Relaxed structures: NiSn4

In NiSn4, every Ni atom was replaced by Pd or Au. Each began in the structure of NiSn4, and the atoms and the lattice relaxed within its symmetry.

AuSn4 (Ccce), held on the lattice of NiSn4, relaxed in PBEsol (VASP):
{"group": "Ccce", "origin": 2, "cell": {"a": 6.262, "b": 11.423, "c": 6.216}, "sites": [["Au", "4b", 0, 0.25, 0.75], ["Sn", "16i", 0.1609, 0.1163, 0.0836]]}
